Relaxed structures: Ti2CN

In Ti2CN, every Ti atom was replaced by Zr or Hf. Each began in the structure of Ti2CN, and the atoms and the lattice relaxed within its symmetry.

Zr2CN (C2/m), relaxed in r2SCAN (VASP):
{"group": "C2/m", "cell": {"a": 10.909, "b": 3.29, "c": 5.696, "beta": 100.0}, "sites": [["C", "4i", 0.126, 0.5, 0.8729], ["N", "4i", 0.1232, 0, 0.3772], ["Zr", "2a", 0, 0, 0], ["Zr", "2d", 0, 0.5, 0.5], ["Zr", "4i", 0.2493, 0, 0.752]]}

Zr2CN (C2/m), relaxed in PBEsol (VASP):
{"group": "C2/m", "cell": {"a": 10.823, "b": 3.265, "c": 5.65, "beta": 100.0}, "sites": [["C", "4i", 0.126, 0.5, 0.8733], ["N", "4i", 0.1233, 0, 0.3767], ["Zr", "2a", 0, 0, 0], ["Zr", "2d", 0, 0.5, 0.5], ["Zr", "4i", 0.2498, 0, 0.7508]]}

Hf2CN (C2/m), relaxed in r2SCAN (VASP):
{"group": "C2/m", "cell": {"a": 10.727, "b": 3.236, "c": 5.6, "beta": 99.99}, "sites": [["C", "4i", 0.1256, 0.5, 0.8727], ["Hf", "2a", 0, 0, 0], ["Hf", "2d", 0, 0.5, 0.5], ["Hf", "4i", 0.249, 0, 0.7531], ["N", "4i", 0.1237, 0, 0.3776]]}

Hf2CN (C2/m), relaxed in PBEsol (VASP):
{"group": "C2/m", "cell": {"a": 10.67, "b": 3.22, "c": 5.57, "beta": 99.98}, "sites": [["C", "4i", 0.1256, 0.5, 0.873], ["Hf", "2a", 0, 0, 0], ["Hf", "2d", 0, 0.5, 0.5], ["Hf", "4i", 0.2494, 0, 0.752], ["N", "4i", 0.1237, 0, 0.377]]}

Zr2CN (C2/m), held on the lattice of Ti2CN, relaxed in r2SCAN (VASP):
{"group": "C2/m", "cell": {"a": 10.046, "b": 3.029, "c": 5.25, "beta": 100.08}, "sites": [["C", "4i", 0.1262, 0.5, 0.8734], ["N", "4i", 0.1233, 0, 0.3761], ["Zr", "2a", 0, 0, 0], ["Zr", "2d", 0, 0.5, 0.5], ["Zr", "4i", 0.2492, 0.5, 0.2509]]}

Zr2CN (C2/m), held on the lattice of Ti2CN, relaxed in PBEsol (VASP):
{"group": "C2/m", "cell": {"a": 9.964, "b": 3.004, "c": 5.207, "beta": 100.08}, "sites": [["C", "4i", 0.1262, 0.5, 0.8738], ["N", "4i", 0.1232, 0, 0.3757], ["Zr", "2a", 0, 0, 0], ["Zr", "2d", 0, 0.5, 0.5], ["Zr", "4i", 0.2489, 0.5, 0.2518]]}
